TbRu4Au (F-43m)

TbRu4Au was modelled from TbNi4Au (F-43m) by replacing Ni by Mn, then replacing Mn by Ru.

Method
VASP relaxed the cell in PBEsol, with PBE PAW potentials (Ru_pv, Tb, Au), a 500 eV cutoff, Gaussian smearing of 0.1 eV. A copy was also relaxed with the machine-learned potential SevenNet-0.

Computing times, on virtual CPUs of a shared Intel Xeon server
Method | k-points | One run
PBEsol (VASP) | 9×9×9 | not given
SevenNet-0 | n/a | under 1 s on 1 CPU
PBEsol+DMFT (w2dynamics) | 14×14×14 | 6.7 min on 8 CPUs
One run is the wall time to compute the 6-atom cell from scratch, at fixed geometry with those k-points, plus any analysis of its bands, orbitals and charges, which differs between methods. DMFT's k-points and times are for primitive cells, which can have fewer atoms, and one run covers its bands and all the iterations of its loop.

A machine-learned potential finds that this structure, once disturbed, distorts and gains at least 21 meV per atom. PBEsol: Without U the 4f levels lie too near the Fermi level. The density of states is a broadened average over interpolated bands, and can be 20% or more from the value at the Fermi level itself. The spins were started parallel, and another order may lie lower.

Structure
The crystal is cubic (F-43m). Its primitive cell in POSCAR format:
TbRu4Au
1.0
0 3.6438 3.6438
3.6438 0 3.6438
3.6438 3.6438 0
Ru Tb Au
4 1 1
Direct
0.3758 0.8727 0.3758
0.3758 0.3758 0.8727
0.3758 0.3758 0.3758
0.8727 0.3758 0.3758
0 0 0
0.75 0.75 0.75

Properties
Property | PBEsol | SevenNet-0
Formation energy (eV/atom) | 0.134 | 0.064
Spin moment per atom (μB) | 0.81 | n/a
Volume per atom (Å³) | 16.13 | 17.01
Density of states at E_F (states/eV per atom) | 2.34 | n/a

It has no band gap in PBEsol, and the states at the Fermi level are mainly Ru d and Tb f. r2SCAN-L in the program VASP has no result, as it failed a test of convergence. Dynamical mean-field theory (PBEsol+DMFT in w2dynamics; U = 4.7 eV and J = 0.62 eV on Ru d; no 4f states) describes the paramagnet at 600 K. Such results depend on U and J. The paramagnet is a Fermi liquid. It has a mass enhancement of 1.4 and no large unscreened d moment.

Stability
At 0 K, SevenNet-0 finds it unstable, with imaginary vibration at the zone centre (down to 29i cm⁻¹). In PBEsol it is unstable against its elements.